Relaxed structures: SnGe3Si2N8

The amount of C in SnGe3Si2N8 was varied, by putting it in place of one N atom (site 1 of 8) in cells of 28 and 14 atoms. In each cell the atoms and the lattice relaxed.

C substituting for N (site 1 of 8) in SnGe3Si2N8 (Pm), 6.25% C, spin-polarized, relaxed in r2SCAN (VASP):
28
Lattice="0 -6.1371 0 7.9718 0 -0.0156 -3.9716 3.0686 7.1106" pbc="T T T"
N 2.441 -3.069 0.219
N 2.497 0 0.195
Si 2.498 -4.6 1.187
Si 2.498 -1.538 1.187
Ge 5.666 -4.601 1.719
Ge 5.666 -1.536 1.719
N 1.082 -4.6 2.236
N 3.91 -4.595 2.212
N 1.082 -1.537 2.236
N 3.91 -1.542 2.212
N 6.442 0 2.309
N 6.447 -3.069 2.354
Ge 0.239 -3.069 2.89
Ge 0.233 0 2.861
Ge 3.811 -1.543 4.067
Ge 3.811 1.543 4.067
N 2.904 -3.069 4.469
N 2.983 0 4.505
N -0.145 -3.069 4.742
C -0.154 0 4.742
N -2.565 -1.551 5.095
N -2.565 1.551 5.095
Si -1.738 -3.069 5.518
Si -1.81 0 5.559
Sn 1.497 -3.069 5.915
Sn 1.532 0 5.905
N 1.915 -1.536 7.057
N 1.915 1.536 7.057

C substituting for N (site 1 of 8) in SnGe3Si2N8 (Pm), 6.25% C, spin-polarized, relaxed in PBE (VASP):
28
Lattice="0 -6.1835 0 8.0352 0 -0.0175 -4.0048 3.0918 7.1658" pbc="T T T"
N 2.464 -3.092 0.218
N 2.518 0 0.193
Si 2.518 -4.634 1.192
Si 2.518 -1.549 1.192
Ge 5.71 -4.637 1.732
Ge 5.71 -1.547 1.732
N 1.089 -4.636 2.242
N 3.939 -4.63 2.226
N 3.939 -1.554 2.226
N 1.089 -1.548 2.242
N 6.49 0 2.337
N 6.494 -3.092 2.382
Ge 0.245 -3.092 2.908
Ge 0.238 0 2.888
Ge 3.833 -1.553 4.099
Ge 3.833 1.553 4.099
N 2.913 -3.092 4.495
N 2.99 0 4.531
N -0.148 -3.092 4.781
C -0.158 0 4.78
N -2.591 -1.562 5.138
N -2.591 1.562 5.138
Si -1.756 -3.092 5.56
Si -1.822 0 5.598
Sn 1.507 -3.092 5.969
Sn 1.534 0 5.956
N 1.961 -1.546 7.112
N 1.961 1.546 7.112

C substituting for N (site 1 of 8) in SnGe3Si2N8 (Pm), 12.5% C, relaxed in r2SCAN (VASP):
14
Lattice="0 -3.0469 0 -8.0104 0 0.0314 4.0049 0 -7.1849" pbc="T T T"
N -1.549 0 -6.938
Si -1.511 -1.523 -5.959
Ge 1.683 -1.523 -5.442
N -2.927 -1.523 -4.92
N -0.083 -1.523 -4.946
N 2.451 0 -4.799
Ge -3.779 0 -4.263
Ge -0.182 -1.523 -3.086
N -1.049 0 -2.645
C -4.16 0 -2.355
N -6.623 -1.523 -1.99
Si -5.832 0 -1.526
Sn -2.457 0 -1.185
N -2.02 -1.523 -0.021

C substituting for N (site 1 of 8) in SnGe3Si2N8 (Pm), 12.5% C, relaxed in PBE (VASP):
14
Lattice="0 -3.0711 0 -8.0758 0 0.0335 4.0393 0 -7.2388" pbc="T T T"
N -1.56 0 -6.99
Si -1.523 -1.536 -6.004
Ge 1.696 -1.536 -5.485
N -2.95 -1.536 -4.961
N -0.085 -1.536 -4.984
N 2.469 0 -4.828
Ge -3.805 0 -4.291
Ge -0.187 -1.536 -3.106
N -1.065 0 -2.667
C -4.194 0 -2.371
N -6.676 -1.536 -2.001
Si -5.876 0 -1.539
Sn -2.483 0 -1.188
N -2.015 -1.536 -0.022
